Relaxed structures: ZnSe

In ZnSe, one Zn atom in 18 was replaced by Sn or Pb. All runs used one cell of 36 atoms, in which the atoms and the lattice relaxed.

Sn substituting for Zn in ZnSe (P63mc), 1 in 18, relaxed in HSE06:
{"group": "R3m", "cell": {"a": 12.165, "c": 20.107}, "sites": [["Se", "3a", 0, 0, 0.0393], ["Se", "3a", 0, 0, 0.3486], ["Se", "3a", 0, 0, 0.6806], ["Se", "9b", 0.2107, 0.4214, 0.5068], ["Se", "9b", 0.2205, 0.441, 0.8528], ["Se", "9b", 0.2222, 0.4444, 0.1813], ["Se", "18c", 0.003, 0.3362, 0.6809], ["Sn", "3a", 0, 0, 0.8951], ["Zn", "3a", 0, 0, 0.2234], ["Zn", "3a", 0, 0, 0.5561], ["Zn", "9b", 0.2197, 0.4393, 0.7298], ["Zn", "9b", 0.2203, 0.4407, 0.3845], ["Zn", "9b", 0.2222, 0.4444, 0.0569], ["Zn", "18c", 0.003, 0.3354, 0.2241]]}

Sn substituting for Zn in ZnSe (P63mc), 1 in 18, relaxed in PBEsol:
{"group": "R3m", "cell": {"a": 12.013, "c": 19.881}, "sites": [["Se", "3a", 0, 0, 0.0399], ["Se", "3a", 0, 0, 0.3484], ["Se", "3a", 0, 0, 0.6802], ["Se", "9b", 0.2104, 0.4209, 0.5064], ["Se", "9b", 0.2205, 0.441, 0.8528], ["Se", "9b", 0.2221, 0.4441, 0.1814], ["Se", "18c", 0.0001, 0.3303, 0.0142], ["Sn", "3a", 0, 0, 0.8958], ["Zn", "3a", 0, 0, 0.2233], ["Zn", "3a", 0, 0, 0.556], ["Zn", "9b", 0.2192, 0.4385, 0.7298], ["Zn", "9b", 0.2204, 0.4409, 0.3842], ["Zn", "9b", 0.2221, 0.111, 0.3905], ["Zn", "18c", 0.0026, 0.3353, 0.2243]]}

Sn substituting for Zn in ZnSe (P63mc), 1 in 18, relaxed in r2SCAN:
{"group": "R3m", "cell": {"a": 12.08, "c": 20.019}, "sites": [["Se", "3a", 0, 0, 0.0406], ["Se", "3a", 0, 0, 0.3487], ["Se", "3a", 0, 0, 0.6801], ["Se", "9b", 0.2106, 0.4213, 0.5062], ["Se", "9b", 0.2204, 0.4407, 0.853], ["Se", "9b", 0.2221, 0.4441, 0.1812], ["Se", "18c", 0.0033, 0.3364, 0.6808], ["Sn", "3a", 0, 0, 0.8959], ["Zn", "3a", 0, 0, 0.2236], ["Zn", "3a", 0, 0, 0.5559], ["Zn", "9b", 0.2195, 0.439, 0.7302], ["Zn", "9b", 0.2204, 0.4408, 0.3842], ["Zn", "9b", 0.2221, 0.4442, 0.057], ["Zn", "18c", 0.0027, 0.3356, 0.2242]]}

Pb substituting for Zn in ZnSe (P63mc), 1 in 18, relaxed in HSE06:
{"group": "R3m", "cell": {"a": 12.194, "c": 20.069}, "sites": [["Pb", "3a", 0, 0, 0.8929], ["Se", "3a", 0, 0, 0.0376], ["Se", "3a", 0, 0, 0.3489], ["Se", "3a", 0, 0, 0.6816], ["Se", "9b", 0.2077, 0.4154, 0.5068], ["Se", "9b", 0.2208, 0.4415, 0.8526], ["Se", "9b", 0.2221, 0.111, 0.5151], ["Se", "18c", 0.0002, 0.3306, 0.0144], ["Zn", "3a", 0, 0, 0.2237], ["Zn", "3a", 0, 0, 0.5567], ["Zn", "9b", 0.2197, 0.4394, 0.7293], ["Zn", "9b", 0.2201, 0.4401, 0.3848], ["Zn", "9b", 0.2222, 0.1111, 0.3905], ["Zn", "18c", 0.0037, 0.3349, 0.2241]]}

Pb substituting for Zn in ZnSe (P63mc), 1 in 18, relaxed in PBEsol:
{"group": "R3m", "cell": {"a": 12.039, "c": 19.856}, "sites": [["Pb", "3a", 0, 0, 0.8935], ["Se", "3a", 0, 0, 0.0386], ["Se", "3a", 0, 0, 0.3489], ["Se", "3a", 0, 0, 0.6811], ["Se", "9b", 0.2073, 0.4147, 0.5061], ["Se", "9b", 0.2208, 0.4415, 0.8526], ["Se", "9b", 0.2221, 0.4443, 0.1818], ["Se", "18c", 0.0004, 0.3305, 0.0144], ["Zn", "3a", 0, 0, 0.2238], ["Zn", "3a", 0, 0, 0.5565], ["Zn", "9b", 0.2194, 0.4388, 0.7294], ["Zn", "9b", 0.2202, 0.4405, 0.3843], ["Zn", "9b", 0.2221, 0.1111, 0.3909], ["Zn", "18c", 0.0031, 0.3347, 0.2244]]}

Pb substituting for Zn in ZnSe (P63mc), 1 in 18, relaxed in r2SCAN:
{"group": "R3m", "cell": {"a": 12.111, "c": 19.98}, "sites": [["Pb", "3a", 0, 0, 0.8936], ["Se", "3a", 0, 0, 0.0387], ["Se", "3a", 0, 0, 0.349], ["Se", "3a", 0, 0, 0.6812], ["Se", "9b", 0.2075, 0.4149, 0.5062], ["Se", "9b", 0.2207, 0.4413, 0.8528], ["Se", "9b", 0.2222, 0.4443, 0.1817], ["Se", "18c", 0.0002, 0.3303, 0.0142], ["Zn", "3a", 0, 0, 0.224], ["Zn", "3a", 0, 0, 0.5565], ["Zn", "9b", 0.2196, 0.4392, 0.7296], ["Zn", "9b", 0.2201, 0.4402, 0.3845], ["Zn", "9b", 0.2221, 0.4443, 0.0573], ["Zn", "18c", 0.0034, 0.335, 0.2242]]}
